Relaxed structures: ScAl5N6

Films of ScAl5N6 with (10-10) faces were cut to different thicknesses. Each has the bulk's composition, and bare surfaces. Indices refer to the conventional cell of the ordered crystal (P31m). On the hexagonal axes of the simpler crystal in which Al and Sc aren't told apart, (10-10) is of the type {11-20}. The in-plane lattice was held at the bulk's, and all atoms relaxed.

ScAl5N6 (P31m), relaxed in r2SCAN+D3(BJ):
{"group": "P31m", "cell": {"a": 5.5, "c": 4.98}, "sites": [["Al", "2b", "1/3", "2/3", 0.5018], ["Al", "3c", 0, 0.3422, 0.0007], ["N", "1a", 0, 0, 0.0837], ["N", "2b", "1/3", "2/3", 0.1216], ["N", "3c", 0, 0.363, 0.623], ["Sc", "1a", 0, 0, 0.5184]]}

The (10-10) surface of ScAl5N6 (P31m), 4.8 Å film, relaxed in HSE06:
12
Lattice="5.5142 0 0 0 4.9916 0 0 0 16.453" pbc="T T F"
N 1.792 3.153 6.512
N 5.498 0.667 6.695
Al 0.186 2.431 6.793
Al 1.613 4.904 6.801
Al 4.605 0.051 8.226
N 2.741 0.436 8.226
Sc 2.794 2.589 8.226
N 4.765 3.163 8.226
Al 0.186 2.431 9.66
Al 1.613 4.904 9.652
N 5.498 0.667 9.758
N 1.792 3.153 9.941

The (10-10) surface of ScAl5N6 (P31m), 4.8 Å film, relaxed in PBEsol:
12
Lattice="5.5231 0 0 0 4.9936 0 0 0 16.453" pbc="T T F"
N 1.805 3.149 6.507
N 5.5 0.661 6.681
Al 0.183 2.435 6.788
Al 1.621 4.911 6.796
Al 4.613 0.054 8.226
N 2.749 0.443 8.226
Sc 2.795 2.589 8.226
N 4.764 3.164 8.226
Al 0.183 2.435 9.665
Al 1.621 4.911 9.657
N 5.5 0.661 9.772
N 1.805 3.149 9.946

The (10-10) surface of ScAl5N6 (P31m), 4.8 Å film, relaxed in r2SCAN:
12
Lattice="5.5159 0 0 0 5.0004 0 0 0 16.453" pbc="T T F"
N 1.791 3.16 6.507
N 5.501 0.669 6.698
Al 0.182 2.436 6.787
Al 1.618 4.915 6.794
Al 4.605 0.048 8.226
N 2.741 0.432 8.226
Sc 2.794 2.592 8.226
N 4.77 3.17 8.226
Al 0.182 2.436 9.666
Al 1.618 4.915 9.659
N 5.501 0.669 9.755
N 1.791 3.16 9.946

The (10-10) surface of ScAl5N6 (P31m), 4.8 Å film, relaxed in r2SCAN+D3(BJ):
12
Lattice="5.5028 0 0 0 4.982 0 0 0 16.453" pbc="T T F"
N 1.792 3.146 6.501
N 5.483 0.663 6.694
Al 0.179 2.429 6.783
Al 1.616 4.899 6.79
Al 4.594 0.05 8.226
N 2.733 0.429 8.226
Sc 2.787 2.585 8.226
N 4.761 3.157 8.226
Al 0.179 2.429 9.67
Al 1.616 4.899 9.663
N 5.483 0.663 9.759
N 1.792 3.146 9.952

The (10-10) surface of ScAl5N6 (P31m), 9.6 Å film, relaxed in HSE06:
24
Lattice="5.5142 0 0 0 4.9916 0 0 0 21.2361" pbc="T T F"
N 1.787 3.155 6.498
N 0.009 0.666 6.745
Al 0.19 2.427 6.818
Al 1.625 4.895 6.853
Al 4.619 0.026 8.225
N 2.753 0.429 8.248
Sc 2.782 2.577 8.169
N 4.756 3.141 8.216
N 5.496 0.614 9.835
Al 5.513 2.515 9.838
Al 1.794 0.006 9.879
N 1.762 3.11 9.937
N 4.519 3.11 11.299
Al 4.551 0.006 11.358
N 2.739 0.614 11.401
Al 2.756 2.515 11.398
Al 1.861 0.026 13.011
N 5.511 0.429 12.988
N 1.999 3.141 13.02
Sc 0.025 2.577 13.067
Al 2.947 2.427 14.418
Al 4.382 4.895 14.383
N 2.766 0.666 14.491
N 4.544 3.155 14.738

The (10-10) surface of ScAl5N6 (P31m), 9.6 Å film, relaxed in PBEsol:
24
Lattice="5.5231 0 0 0 4.9936 0 0 0 21.2361" pbc="T T F"
N 1.8 3.151 6.488
N 0.001 0.659 6.724
Al 0.187 2.431 6.808
Al 1.633 4.903 6.842
Al 4.625 0.03 8.22
N 2.759 0.437 8.245
Sc 2.784 2.576 8.166
N 4.756 3.141 8.214
N 5.505 0.611 9.833
Al 5.522 2.515 9.836
Al 1.798 0.007 9.873
N 1.768 3.108 9.929
N 4.53 3.108 11.307
Al 4.56 0.007 11.363
N 2.743 0.611 11.403
Al 2.76 2.515 11.4
Al 1.863 0.03 13.016
N 5.521 0.437 12.991
N 1.994 3.141 13.022
Sc 0.023 2.576 13.071
Al 2.949 2.431 14.428
Al 4.394 4.903 14.394
N 2.763 0.659 14.512
N 4.562 3.151 14.749

The (10-10) surface of ScAl5N6 (P31m), 9.6 Å film, relaxed in r2SCAN:
24
Lattice="5.5159 0 0 0 5.0004 0 0 0 21.2361" pbc="T T F"
N 1.786 3.164 6.49
N 0.012 0.669 6.746
Al 0.187 2.433 6.81
Al 1.631 4.907 6.844
Al 4.619 0.025 8.224
N 2.754 0.426 8.248
Sc 2.782 2.581 8.166
N 4.76 3.148 8.215
N 5.497 0.615 9.835
Al 5.514 2.515 9.838
Al 1.795 0.003 9.878
N 1.76 3.116 9.94
N 4.518 3.116 11.296
Al 4.553 0.003 11.358
N 2.739 0.615 11.401
Al 2.756 2.515 11.398
Al 1.861 0.025 13.012
N 5.512 0.426 12.988
N 2.002 3.148 13.021
Sc 0.024 2.581 13.07
Al 2.944 2.433 14.426
Al 4.389 4.907 14.393
N 2.77 0.669 14.49
N 4.544 3.164 14.746

The (10-10) surface of ScAl5N6 (P31m), 9.6 Å film, relaxed in r2SCAN+D3(BJ):
24
Lattice="5.5028 0 0 0 4.982 0 0 0 21.2361" pbc="T T F"
N 1.787 3.149 6.489
N 0.007 0.663 6.745
Al 0.184 2.427 6.809
Al 1.629 4.892 6.844
Al 4.608 0.026 8.228
Sc 2.775 2.574 8.172
N 4.751 3.135 8.218
N 2.747 0.423 8.253
N 5.483 0.611 9.836
Al 5.5 2.507 9.839
Al 1.79 0.005 9.88
N 1.756 3.103 9.942
N 4.507 3.103 11.294
Al 4.541 0.005 11.356
N 2.732 0.611 11.4
Al 2.749 2.507 11.397
Al 1.857 0.026 13.009
N 5.498 0.423 12.983
N 1.999 3.135 13.018
Sc 0.023 2.574 13.064
Al 2.936 2.427 14.427
Al 4.381 4.892 14.392
N 2.759 0.663 14.491
N 4.538 3.149 14.747

The (10-10) surface of ScAl5N6 (P31m), 14.3 Å film, relaxed in HSE06:
36
Lattice="5.5142 0 0 0 4.9916 0 0 0 26.0192" pbc="T T F"
N 1.795 3.155 6.502
N 0.017 0.665 6.755
Al 0.197 2.427 6.816
Al 1.632 4.894 6.865
Al 4.625 0.026 8.235
Sc 2.787 2.576 8.175
N 4.76 3.141 8.21
N 2.76 0.428 8.263
N 5.5 0.612 9.848
Al 0.001 2.512 9.827
Al 1.799 0.002 9.893
N 1.761 3.106 9.938
N 4.508 3.112 11.274
Al 4.558 0.007 11.382
N 2.746 0.609 11.426
Al 2.747 2.51 11.407
Al 1.874 0.005 13.01
N 5.502 0.424 13.01
Sc 5.502 2.587 13.01
N 1.988 3.108 13.01
Al 4.558 0.007 14.638
N 2.746 0.609 14.594
Al 2.747 2.51 14.612
N 4.508 3.112 14.745
Al 1.799 0.002 16.126
N 1.761 3.106 16.081
N 5.5 0.612 16.171
Al 0.001 2.512 16.193
Al 4.625 0.026 17.784
N 2.76 0.428 17.756
Sc 2.787 2.576 17.844
N 4.76 3.141 17.809
Al 0.197 2.427 19.203
Al 1.632 4.894 19.155
N 0.017 0.665 19.265
N 1.795 3.155 19.517

The (10-10) surface of ScAl5N6 (P31m), 14.3 Å film, relaxed in PBEsol:
36
Lattice="5.5231 0 0 0 4.9936 0 0 0 26.0192" pbc="T T F"
N 1.809 3.152 6.487
N 0.01 0.659 6.729
Al 0.195 2.432 6.801
Al 1.64 4.902 6.849
Al 4.631 0.029 8.225
Sc 2.79 2.575 8.166
N 4.76 3.141 8.203
N 2.766 0.436 8.255
N 5.509 0.609 9.841
Al 0.001 2.512 9.82
Al 1.804 0.004 9.883
N 1.768 3.104 9.926
N 4.519 3.111 11.277
Al 4.567 0.009 11.381
N 2.75 0.606 11.422
Al 2.751 2.51 11.404
Al 1.873 0.007 13.01
N 5.511 0.432 13.01
Sc 5.511 2.585 13.01
N 1.984 3.107 13.01
Al 4.567 0.009 14.638
N 2.75 0.606 14.597
Al 2.751 2.51 14.616
N 4.519 3.111 14.743
Al 1.804 0.004 16.136
N 1.768 3.104 16.094
N 5.509 0.609 16.178
Al 0.001 2.512 16.199
Al 4.631 0.029 17.794
N 2.766 0.436 17.764
N 4.76 3.141 17.816
Sc 2.79 2.575 17.853
Al 0.195 2.432 19.218
Al 1.64 4.902 19.17
N 0.01 0.659 19.29
N 1.809 3.152 19.533

The (10-10) surface of ScAl5N6 (P31m), 14.3 Å film, relaxed in r2SCAN:
36
Lattice="5.5159 0 0 0 5.0004 0 0 0 26.0192" pbc="T T F"
N 1.795 3.165 6.492
N 0.02 0.669 6.755
Al 0.194 2.434 6.806
Al 1.638 4.907 6.854
Al 4.626 0.025 8.232
Sc 2.787 2.58 8.17
N 4.765 3.149 8.207
N 2.761 0.425 8.261
N 5.502 0.614 9.846
Al 0 2.513 9.825
Al 1.8 0 9.891
N 1.76 3.112 9.939
N 4.507 3.119 11.269
Al 4.559 0.005 11.381
N 2.747 0.61 11.425
Al 2.747 2.511 11.406
Al 1.874 0.003 13.01
N 5.504 0.42 13.01
Sc 5.503 2.591 13.01
N 1.992 3.115 13.01
Al 4.559 0.005 14.638
N 2.747 0.61 14.595
Al 2.747 2.511 14.613
N 4.507 3.119 14.75
Al 1.8 0 16.129
N 1.76 3.112 16.08
N 5.502 0.614 16.173
Al 0 2.513 16.194
Al 4.626 0.025 17.787
N 2.761 0.425 17.758
Sc 2.787 2.58 17.849
N 4.765 3.149 17.812
Al 0.194 2.434 19.213
Al 1.638 4.907 19.165
N 0.02 0.669 19.265
N 1.795 3.165 19.527

The (10-10) surface of ScAl5N6 (P31m), 14.3 Å film, relaxed in r2SCAN+D3(BJ):
36
Lattice="5.5028 0 0 0 4.982 0 0 0 26.0192" pbc="T T F"
N 1.796 3.15 6.498
N 0.016 0.663 6.76
Al 0.192 2.427 6.813
Al 1.637 4.891 6.861
Al 4.615 0.026 8.243
Sc 2.78 2.573 8.182
N 4.755 3.136 8.218
N 2.753 0.422 8.273
Al 0 2.505 9.833
Al 1.795 0.001 9.899
N 5.488 0.61 9.854
N 1.756 3.1 9.948
N 4.496 3.107 11.274
Al 4.548 0.006 11.385
N 2.74 0.607 11.429
Al 2.74 2.502 11.41
Al 1.869 0.004 13.01
N 5.49 0.418 13.01
Sc 5.49 2.583 13.01
N 1.987 3.103 13.01
Al 4.548 0.006 14.634
N 2.74 0.607 14.59
Al 2.74 2.502 14.609
N 4.496 3.107 14.746
Al 1.795 0.001 16.12
N 1.756 3.1 16.071
N 5.488 0.61 16.166
Al 0 2.505 16.187
N 2.753 0.422 17.747
Al 4.615 0.026 17.776
Sc 2.78 2.573 17.837
N 4.755 3.136 17.801
Al 0.192 2.427 19.206
Al 1.637 4.891 19.158
N 0.016 0.663 19.259
N 1.796 3.15 19.521
